Crystal record: Li2VInO4 (P2/m)

Li2VInO4 was derived from Li2VAlO4 (P2/m; itself made from LiVO2 by substitution) by replacing Al by In.

Method
Structure relaxed by PBE in the program VASP. Relaxed separately: the machine-learned potential SevenNet-0.

Computing times, on virtual CPUs of a shared server
Method | k-points | One run
PBE (VASP) | 8×13×8 | 2.2 min on 12 CPUs
SevenNet-0 | n/a | under 1 s on 1 CPU
One run is the wall time to compute the 8-atom cell from scratch, at fixed geometry with those k-points, plus any analysis of its bands, orbitals and charges, which differs between methods.

The density of states is a broadened average over interpolated bands, and can be 20% or more from the value at the Fermi level itself. PBE often misses the gap of magnetic compounds like this one. The spins were started parallel, and another order may lie lower.

Structure
The crystal is monoclinic (P2/m). Its primitive cell in POSCAR format:
Li2VInO4
1.0
5.4569 0 -0.0976
0 3.028 0
-1.9124 0 5.0066
Li O In V
2 4 1 1
Direct
0 0 0
0.5 0.5 0
0.2708 0 0.7377
0.7292 0 0.2623
0.7338 0.5 0.7308
0.2662 0.5 0.2692
0 0.5 0.5
0.5 0 0.5

Properties
Property | PBE | SevenNet-0
Formation energy (eV/atom) | −1.917 | n/a
Spin moment per atom (μB) | 0.25 | n/a
Volume per atom (Å³) | 10.27 | 10.50
Bulk modulus (GPa) | n/a | 99
Density of states at E_F (states/eV per atom) | 0.35 | n/a

It has no band gap in PBE, and the states at the Fermi level are mainly V d.

Stability
At 0 K, SevenNet-0 finds no imaginary vibration in a supercell of 64 atoms.